Relaxed structures: Bi3SbSe2Te4

Sheets with different numbers of (001) layers were taken from layered Bi3SbSe2Te4, stacked as in the bulk. Indices refer to the conventional cell of the ordered crystal (Pm). Each sheet stands free in vacuum, and its atoms and in-plane lattice relaxed.

A sheet of Bi3SbSe2Te4 (Pm), 1 layer, relaxed in PBE+D3(BJ) (VASP):
10
Lattice="7.3564 0 0 0 4.2398 0 0 0 20.3638" pbc="T T F"
Te 6.18 2.12 6.445
Se 2.388 0 6.612
Sb 1.284 2.12 8.103
Bi 4.812 0 8.18
Te 0.023 0 10.053
Se 3.669 2.12 10.095
Bi 2.521 0 12.034
Bi 6.083 2.12 12.082
Te 1.237 2.12 13.794
Te 4.907 0 13.927

A sheet of Bi3SbSe2Te4 (Pm), 2 layers, relaxed in PBE+D3(BJ) (VASP):
20
Lattice="7.3766 0 0 0 4.2539 0 0 0 30.3552" pbc="T T F"
Te 6.215 2.127 6.482
Se 2.428 0 6.637
Sb 1.32 2.127 8.111
Bi 4.848 0 8.217
Te 0.067 0 10.057
Se 3.691 2.127 10.128
Bi 6.126 2.127 12.045
Bi 2.539 0 12.085
Te 1.228 2.127 13.834
Te 4.98 0 13.904
Te 3.713 2.127 16.449
Se 7.325 0 16.568
Sb 6.208 2.127 18.072
Bi 2.347 0 18.188
Te 4.951 0 20.006
Se 1.214 2.127 20.088
Bi 0.059 0 22.013
Bi 3.638 2.127 22.039
Te 6.15 2.127 23.762
Te 2.468 0 23.878
